Relaxed structures: Ga6Al2Se5S3

Biaxial strain was applied to Ga6Al2Se5S3 in the (0001) plane. Positive strain is tensile. Indices refer to the conventional cell of the ordered crystal (P3m1). The atoms and the rest of the lattice relaxed, so that the only stress is the imposed one.

Ga6Al2Se5S3 (P3m1), -1.5% biaxial strain in the (0001) plane, relaxed in HSE06+D3 (VASP):
{"group": "P3m1", "cell": {"a": 3.632, "c": 32.737}, "sites": [["Al", "1a", 0, 0, 0.9691], ["Al", "1b", "1/3", "2/3", 0.2099], ["Ga", "1a", 0, 0, 0.0456], ["Ga", "1a", 0, 0, 0.4594], ["Ga", "1a", 0, 0, 0.5341], ["Ga", "1b", "1/3", "2/3", 0.2864], ["Ga", "1c", "2/3", "1/3", 0.7146], ["Ga", "1c", "2/3", "1/3", 0.7893], ["S", "1a", 0, 0, 0.1795], ["S", "1a", 0, 0, 0.3186], ["S", "1c", "2/3", "1/3", 0.0778], ["Se", "1a", 0, 0, 0.6777], ["Se", "1a", 0, 0, 0.8264], ["Se", "1b", "1/3", "2/3", 0.4225], ["Se", "1b", "1/3", "2/3", 0.5713], ["Se", "1c", "2/3", "1/3", 0.933]]}

Ga6Al2Se5S3 (P3m1), -1.5% biaxial strain in the (0001) plane, relaxed in rev-vdW-DF2 (VASP):
{"group": "P3m1", "cell": {"a": 3.656, "c": 32.074}, "sites": [["Al", "1a", 0, 0, 0.9685], ["Al", "1b", "1/3", "2/3", 0.209], ["Ga", "1a", 0, 0, 0.0465], ["Ga", "1a", 0, 0, 0.4588], ["Ga", "1a", 0, 0, 0.535], ["Ga", "1b", "1/3", "2/3", 0.287], ["Ga", "1c", "2/3", "1/3", 0.7135], ["Ga", "1c", "2/3", "1/3", 0.7898], ["S", "1a", 0, 0, 0.1774], ["S", "1a", 0, 0, 0.3208], ["S", "1c", "2/3", "1/3", 0.0803], ["Se", "1a", 0, 0, 0.675], ["Se", "1a", 0, 0, 0.8286], ["Se", "1b", "1/3", "2/3", 0.4203], ["Se", "1b", "1/3", "2/3", 0.5738], ["Se", "1c", "2/3", "1/3", 0.9308]]}

Ga6Al2Se5S3 (P3m1), -1.5% biaxial strain in the (0001) plane, relaxed in r2SCAN+D3(BJ) (VASP):
{"group": "P3m1", "cell": {"a": 3.628, "c": 32.073}, "sites": [["Al", "1a", 0, 0, 0.9685], ["Al", "1b", "1/3", "2/3", 0.2095], ["Ga", "1a", 0, 0, 0.0461], ["Ga", "1a", 0, 0, 0.459], ["Ga", "1a", 0, 0, 0.5346], ["Ga", "1b", "1/3", "2/3", 0.2871], ["Ga", "1c", "2/3", "1/3", 0.7138], ["Ga", "1c", "2/3", "1/3", 0.7893], ["S", "1a", 0, 0, 0.1785], ["S", "1a", 0, 0, 0.3202], ["S", "1c", "2/3", "1/3", 0.0792], ["Se", "1a", 0, 0, 0.676], ["Se", "1a", 0, 0, 0.8274], ["Se", "1b", "1/3", "2/3", 0.4213], ["Se", "1b", "1/3", "2/3", 0.5726], ["Se", "1c", "2/3", "1/3", 0.9317]]}

Ga6Al2Se5S3 (P3m1), +1.5% biaxial strain in the (0001) plane, relaxed in HSE06+D3 (VASP):
{"group": "P3m1", "cell": {"a": 3.742, "c": 32.352}, "sites": [["Al", "1a", 0, 0, 0.9687], ["Al", "1b", "1/3", "2/3", 0.2098], ["Ga", "1a", 0, 0, 0.0461], ["Ga", "1a", 0, 0, 0.4593], ["Ga", "1a", 0, 0, 0.535], ["Ga", "1b", "1/3", "2/3", 0.2872], ["Ga", "1c", "2/3", "1/3", 0.7131], ["Ga", "1c", "2/3", "1/3", 0.7888], ["S", "1a", 0, 0, 0.1809], ["S", "1a", 0, 0, 0.3183], ["S", "1c", "2/3", "1/3", 0.0771], ["Se", "1a", 0, 0, 0.6774], ["Se", "1a", 0, 0, 0.8249], ["Se", "1b", "1/3", "2/3", 0.4236], ["Se", "1b", "1/3", "2/3", 0.5711], ["Se", "1c", "2/3", "1/3", 0.9338]]}

Ga6Al2Se5S3 (P3m1), +1.5% biaxial strain in the (0001) plane, relaxed in rev-vdW-DF2 (VASP):
{"group": "P3m1", "cell": {"a": 3.768, "c": 31.524}, "sites": [["Al", "1a", 0, 0, 0.9681], ["Al", "1b", "1/3", "2/3", 0.208], ["Ga", "1a", 0, 0, 0.0475], ["Ga", "1a", 0, 0, 0.4581], ["Ga", "1a", 0, 0, 0.5358], ["Ga", "1b", "1/3", "2/3", 0.2874], ["Ga", "1c", "2/3", "1/3", 0.7126], ["Ga", "1c", "2/3", "1/3", 0.7903], ["S", "1a", 0, 0, 0.1778], ["S", "1a", 0, 0, 0.3202], ["S", "1c", "2/3", "1/3", 0.0802], ["Se", "1a", 0, 0, 0.675], ["Se", "1a", 0, 0, 0.8282], ["Se", "1b", "1/3", "2/3", 0.4205], ["Se", "1b", "1/3", "2/3", 0.5737], ["Se", "1c", "2/3", "1/3", 0.9315]]}

Ga6Al2Se5S3 (P3m1), +1.5% biaxial strain in the (0001) plane, relaxed in r2SCAN+D3(BJ) (VASP):
{"group": "P3m1", "cell": {"a": 3.738, "c": 31.564}, "sites": [["Al", "1a", 0, 0, 0.9683], ["Al", "1b", "1/3", "2/3", 0.2087], ["Ga", "1a", 0, 0, 0.0471], ["Ga", "1a", 0, 0, 0.4582], ["Ga", "1a", 0, 0, 0.5352], ["Ga", "1b", "1/3", "2/3", 0.2875], ["Ga", "1c", "2/3", "1/3", 0.7129], ["Ga", "1c", "2/3", "1/3", 0.7898], ["S", "1a", 0, 0, 0.1791], ["S", "1a", 0, 0, 0.3196], ["S", "1c", "2/3", "1/3", 0.0792], ["Se", "1a", 0, 0, 0.6762], ["Se", "1a", 0, 0, 0.8269], ["Se", "1b", "1/3", "2/3", 0.4216], ["Se", "1b", "1/3", "2/3", 0.5723], ["Se", "1c", "2/3", "1/3", 0.9326]]}

Ga6Al2Se5S3 (P3m1), +3% biaxial strain in the (0001) plane, relaxed in HSE06+D3 (VASP):
{"group": "P3m1", "cell": {"a": 3.798, "c": 31.98}, "sites": [["Al", "1a", 0, 0, 0.9683], ["Al", "1b", "1/3", "2/3", 0.209], ["Ga", "1a", 0, 0, 0.0465], ["Ga", "1a", 0, 0, 0.4588], ["Ga", "1a", 0, 0, 0.5354], ["Ga", "1b", "1/3", "2/3", 0.2873], ["Ga", "1c", "2/3", "1/3", 0.713], ["Ga", "1c", "2/3", "1/3", 0.7897], ["S", "1a", 0, 0, 0.1807], ["S", "1a", 0, 0, 0.3179], ["S", "1c", "2/3", "1/3", 0.0771], ["Se", "1a", 0, 0, 0.6777], ["Se", "1a", 0, 0, 0.8253], ["Se", "1b", "1/3", "2/3", 0.4235], ["Se", "1b", "1/3", "2/3", 0.5711], ["Se", "1c", "2/3", "1/3", 0.9339]]}

Ga6Al2Se5S3 (P3m1), +3% biaxial strain in the (0001) plane, relaxed in rev-vdW-DF2 (VASP):
{"group": "P3m1", "cell": {"a": 3.823, "c": 31.231}, "sites": [["Al", "1a", 0, 0, 0.9679], ["Al", "1b", "1/3", "2/3", 0.2076], ["Ga", "1a", 0, 0, 0.0481], ["Ga", "1a", 0, 0, 0.4576], ["Ga", "1a", 0, 0, 0.5361], ["Ga", "1b", "1/3", "2/3", 0.2878], ["Ga", "1c", "2/3", "1/3", 0.7119], ["Ga", "1c", "2/3", "1/3", 0.7905], ["S", "1a", 0, 0, 0.1782], ["S", "1a", 0, 0, 0.3201], ["S", "1c", "2/3", "1/3", 0.0804], ["Se", "1a", 0, 0, 0.6748], ["Se", "1a", 0, 0, 0.828], ["Se", "1b", "1/3", "2/3", 0.4205], ["Se", "1b", "1/3", "2/3", 0.5736], ["Se", "1c", "2/3", "1/3", 0.9319]]}

Ga6Al2Se5S3 (P3m1), +3% biaxial strain in the (0001) plane, relaxed in r2SCAN+D3(BJ) (VASP):
{"group": "P3m1", "cell": {"a": 3.794, "c": 31.251}, "sites": [["Al", "1a", 0, 0, 0.9681], ["Al", "1b", "1/3", "2/3", 0.2076], ["Ga", "1a", 0, 0, 0.0477], ["Ga", "1a", 0, 0, 0.4578], ["Ga", "1a", 0, 0, 0.5357], ["Ga", "1b", "1/3", "2/3", 0.2872], ["Ga", "1c", "2/3", "1/3", 0.7127], ["Ga", "1c", "2/3", "1/3", 0.7905], ["S", "1a", 0, 0, 0.1788], ["S", "1a", 0, 0, 0.3188], ["S", "1c", "2/3", "1/3", 0.0793], ["Se", "1a", 0, 0, 0.6765], ["Se", "1a", 0, 0, 0.8272], ["Se", "1b", "1/3", "2/3", 0.4216], ["Se", "1b", "1/3", "2/3", 0.5723], ["Se", "1c", "2/3", "1/3", 0.933]]}

Ga6Al2Se5S3 (P3m1), +3% biaxial strain in the (0001) plane, other dimensions held, relaxed in HSE06+D3 (VASP):
{"group": "P3m1", "cell": {"a": 3.798, "c": 32.531}, "sites": [["Al", "1a", 0, 0, 0.9689], ["Al", "1b", "1/3", "2/3", 0.2097], ["Ga", "1a", 0, 0, 0.046], ["Ga", "1a", 0, 0, 0.4597], ["Ga", "1a", 0, 0, 0.5352], ["Ga", "1b", "1/3", "2/3", 0.2867], ["Ga", "1c", "2/3", "1/3", 0.7132], ["Ga", "1c", "2/3", "1/3", 0.7886], ["S", "1a", 0, 0, 0.1817], ["S", "1a", 0, 0, 0.3169], ["S", "1c", "2/3", "1/3", 0.0762], ["Se", "1a", 0, 0, 0.6784], ["Se", "1a", 0, 0, 0.8237], ["Se", "1b", "1/3", "2/3", 0.4249], ["Se", "1b", "1/3", "2/3", 0.5703], ["Se", "1c", "2/3", "1/3", 0.935]]}

Ga6Al2Se5S3 (P3m1), +3% biaxial strain in the (0001) plane, other dimensions held, relaxed in rev-vdW-DF2 (VASP):
{"group": "P3m1", "cell": {"a": 3.823, "c": 31.807}, "sites": [["Al", "1a", 0, 0, 0.9683], ["Al", "1b", "1/3", "2/3", 0.2084], ["Ga", "1a", 0, 0, 0.0473], ["Ga", "1a", 0, 0, 0.4582], ["Ga", "1a", 0, 0, 0.5355], ["Ga", "1b", "1/3", "2/3", 0.2873], ["Ga", "1c", "2/3", "1/3", 0.7127], ["Ga", "1c", "2/3", "1/3", 0.79], ["S", "1a", 0, 0, 0.1792], ["S", "1a", 0, 0, 0.3191], ["S", "1c", "2/3", "1/3", 0.0791], ["Se", "1a", 0, 0, 0.6761], ["Se", "1a", 0, 0, 0.827], ["Se", "1b", "1/3", "2/3", 0.4217], ["Se", "1b", "1/3", "2/3", 0.5725], ["Se", "1c", "2/3", "1/3", 0.9328]]}

Ga6Al2Se5S3 (P3m1), +3% biaxial strain in the (0001) plane, other dimensions held, relaxed in r2SCAN+D3(BJ) (VASP):
{"group": "P3m1", "cell": {"a": 3.794, "c": 31.854}, "sites": [["Al", "1a", 0, 0, 0.9686], ["Al", "1b", "1/3", "2/3", 0.2087], ["Ga", "1a", 0, 0, 0.0469], ["Ga", "1a", 0, 0, 0.4588], ["Ga", "1a", 0, 0, 0.5352], ["Ga", "1b", "1/3", "2/3", 0.287], ["Ga", "1c", "2/3", "1/3", 0.713], ["Ga", "1c", "2/3", "1/3", 0.7895], ["S", "1a", 0, 0, 0.1802], ["S", "1a", 0, 0, 0.3181], ["S", "1c", "2/3", "1/3", 0.078], ["Se", "1a", 0, 0, 0.6773], ["Se", "1a", 0, 0, 0.8255], ["Se", "1b", "1/3", "2/3", 0.4231], ["Se", "1b", "1/3", "2/3", 0.5713], ["Se", "1c", "2/3", "1/3", 0.9339]]}
